Crystal record: VMoFe (P4/nmm)

This crystal was modelled from VCrFe (P4/nmm) by replacing Cr by Mo.

Method
PBEsol: plane-wave DFT (VASP), gave the structure
MACE-MPA-0: machine-learned potential, relaxed for itself

Computing times, on virtual CPUs of a shared Intel Xeon server
Method | k-points | One run
PBEsol (VASP) | 13×13×5 | not given
MACE-MPA-0 | n/a | under 1 s on 1 CPU
PBEsol+DMFT (w2dynamics) | 18×18×6 | 17 min on 8 CPUs
One run is the wall time to compute the 6-atom cell from scratch, at fixed geometry with those k-points, plus any analysis of its bands, orbitals and charges, which differs between methods. DMFT's k-points and times are for primitive cells, which can have fewer atoms, and one run covers its bands and all the iterations of its loop.

The anisotropy is the energy with the spins across an axis, as a mean over such directions, less that with them along it. Here that axis is the crystal's main axis of symmetry. It is the spin-orbit part alone, with no dipolar or shape energy, for a perfectly ordered crystal at 0 K, from the magnetic force theorem on a finer k-mesh than the one listed (in the first method, 22×22×8). In tests on 17 metals, PBEsol gave the measured sign for 16, but came within a factor of two for only 10. Bulk VMoFe was computed with parallel spins. At its relaxed geometry under PBEsol, the lower of two antiparallel starts ends within 15 meV per magnetic atom, so the true order is left open.

Properties
Property | Method and value
Formation energy (eV/atom) | PBEsol gives −0.082, MACE-MPA-0 gives −0.076
Spin moment per atom (μB) | PBEsol gives 0.51
Volume per atom (Å³) | PBEsol gives 13.03, MACE-MPA-0 gives 13.67
Magnetocrystalline anisotropy (positive for an easy axis), in meV/atom | PBEsol gives −0.045

It has no band gap in PBEsol, and the states at the Fermi level are mainly Fe d and V d. LDA in the program GPAW has no result, as it didn't converge within the allowed steps. Dynamical mean-field theory (PBEsol+DMFT in w2dynamics; U = 6.6 eV and J = 0.82 eV on Fe d; U = 3.2 eV and J = 0.53 eV on Mo d; U = 4.9 eV and J = 0.64 eV on V d) describes the paramagnet at 600 K. Such results depend on U and J. The paramagnet is a metal whose quasiparticles are damped, so its mass enhancement is rough. It has a mass enhancement of 2.7 and unscreened d moments of up to 1.2 μB.

Stability
At 0 K, MACE-MPA-0 finds no imaginary vibration in a supercell of 24 atoms.

Structure
The crystal is tetragonal (P4/nmm). Its primitive cell in extended XYZ format, in Å:
6
Lattice="2.9945 0 0 0 2.9945 0 0 0 8.7197" pbc="T T T"
V 1.497 0 1.995
V 0 1.497 6.725
Mo 1.497 0 5.151
Mo 0 1.497 3.569
Fe 1.497 0 8.038
Fe 0 1.497 0.682